Relaxed structures: Ti3Te2

Sheets with different numbers of (001) layers were taken from layered Ti3Te2, stacked as in the bulk. Each sheet stands free in vacuum, and its atoms and in-plane lattice relaxed.

Ti3Te2 (I4/mmm), relaxed in vdW-DF2 (SIESTA):
{"group": "I4/mmm", "cell": {"a": 3.626, "c": 19.01}, "sites": [["Te", "4e", 0, 0, 0.1536], ["Ti", "2a", 0, 0, 0], ["Ti", "4e", 0, 0, 0.4208]]}

A sheet of Ti3Te2 (I4/mmm), 1 layer, relaxed in r2SCAN+D3(BJ) (our DFT code):
5
Lattice="3.5083 0 0 0 3.5083 0 0 0 18.7517" pbc="T T F"
Te 0 0 6.543
Ti 1.754 1.754 7.852
Ti 0 0 9.376
Ti 1.754 1.754 10.899
Te 0 0 12.208

A sheet of Ti3Te2 (I4/mmm), 1 layer, relaxed in rVV10 (Quantum ESPRESSO):
5
Lattice="3.5479 0 0 0 3.5479 0 0 0 18.7517" pbc="T T F"
Te 0 0 6.496
Ti 1.774 1.774 7.879
Ti 0 0 9.376
Ti 1.774 1.774 10.873
Te 0 0 12.256

A sheet of Ti3Te2 (I4/mmm), 1 layer, relaxed in vdW-DF2 (SIESTA):
5
Lattice="3.6234 0 0 0 3.6234 0 0 0 18.7517" pbc="T T F"
Te 0 0 6.456
Ti 1.812 1.812 7.872
Ti 0 0 9.376
Ti 1.812 1.812 10.88
Te 0 0 12.296

A sheet of Ti3Te2 (I4/mmm), 2 layers, relaxed in r2SCAN+D3(BJ) (our DFT code):
10
Lattice="3.5056 0 0 0 3.5056 0 0 0 27.7403" pbc="T T F"
Te 0 0 6.646
Ti 1.753 1.753 7.96
Ti 0 0 9.477
Ti 1.753 1.753 11.012
Te 0 0 12.306
Te 1.753 1.753 15.434
Ti 0 0 16.728
Ti 1.753 1.753 18.263
Ti 0 0 19.781
Te 1.753 1.753 21.094

A sheet of Ti3Te2 (I4/mmm), 2 layers, relaxed in rVV10 (Quantum ESPRESSO):
10
Lattice="3.5487 0 0 0 3.5487 0 0 0 27.7403" pbc="T T F"
Te 0 0 6.511
Ti 1.774 1.774 7.898
Ti 0 0 9.389
Ti 1.774 1.774 10.897
Te 0 0 12.269
Te 1.774 1.774 15.471
Ti 0 0 16.844
Ti 1.774 1.774 18.351
Ti 0 0 19.843
Te 1.774 1.774 21.229

A sheet of Ti3Te2 (I4/mmm), 2 layers, relaxed in vdW-DF2 (SIESTA):
10
Lattice="3.6258 0 0 0 3.6258 0 0 0 27.7403" pbc="T T F"
Te 0 0 6.201
Ti 1.813 1.813 7.618
Ti 0 0 9.12
Ti 1.813 1.813 10.628
Te 0 0 12.039
Te 1.813 1.813 15.701
Ti 0 0 17.112
Ti 1.813 1.813 18.62
Ti 0 0 20.123
Te 1.813 1.813 21.539

A sheet of Ti3Te2 (I4/mmm), 3 layers, relaxed in r2SCAN+D3(BJ) (our DFT code):
15
Lattice="3.5046 0 0 0 3.5046 0 0 0 36.729" pbc="T T F"
Te 0 0 6.757
Ti 1.752 1.752 8.071
Ti 0 0 9.588
Ti 1.752 1.752 11.124
Te 0 0 12.417
Te 1.752 1.752 15.538
Ti 0 0 16.835
Ti 1.752 1.752 18.364
Ti 0 0 19.894
Te 1.752 1.752 21.191
Te 0 0 24.312
Ti 1.752 1.752 25.605
Ti 0 0 27.141
Ti 1.752 1.752 28.658
Te 0 0 29.972

A sheet of Ti3Te2 (I4/mmm), 3 layers, relaxed in rVV10 (Quantum ESPRESSO):
15
Lattice="3.5492 0 0 0 3.5492 0 0 0 36.729" pbc="T T F"
Te 0 0 6.523
Ti 1.775 1.775 7.909
Ti 0 0 9.4
Ti 1.775 1.775 10.909
Te 0 0 12.28
Te 1.775 1.775 15.487
Ti 0 0 16.861
Ti 1.775 1.775 18.364
Ti 0 0 19.868
Te 1.775 1.775 21.242
Te 0 0 24.449
Ti 1.775 1.775 25.82
Ti 0 0 27.329
Ti 1.775 1.775 28.82
Te 0 0 30.206
